TaPtS2Se2 (C2/m)

The starting structure is that of PtSe2 (P-3m1), with 1/2 of the Se replaced by S and 1/2 of the Pt replaced by Ta in one ordered arrangement.

Method
VASP relaxed the cell in PBE+D3(BJ), with PBE PAW potentials (S, Se, Ta_pv, Pt), a 450 eV cutoff, Gaussian smearing of 0.1 eV.

Computing times, on virtual CPUs of a shared server
Method | k-points | One run
PBE+D3(BJ) (VASP) | 11×8×11 | not given
MS2 (GPAW) | 11×8×11 | 11 min on 8 CPUs
One run is the wall time to compute the 6-atom cell from scratch, at fixed geometry with those k-points, plus any analysis of its bands, orbitals and charges, which differs between methods.

A machine-learned potential finds that this structure, once disturbed, distorts and gains at least 56 meV per atom. The density of states is a broadened average over interpolated bands, and can be 20% or more from the value at the Fermi level itself. The formation energy's elemental references include the S8 molecule.

Structure
The crystal is monoclinic (C2/m). Its primitive cell in fractional coordinates:
a, b, c = 3.545, 6.069, 6.681 Å; α, β, γ = 118.27°, 105.39°, 90°
S 0.3775 0.6982 0.755
S 0.6225 0.3018 0.245
Se 0.8603 0.1913 0.7206
Se 0.1397 0.8087 0.2794
Ta 0 0 0
Pt 0.5 0.5 0

Properties
Property | PBE+D3(BJ)
Formation energy (eV/atom) | −0.571
Volume per atom (Å³) | 20.12
Density of states at E_F (states/eV per atom) | 0.59

It has no band gap in PBE+D3(BJ), and the states at the Fermi level are mainly Ta d and Pt d.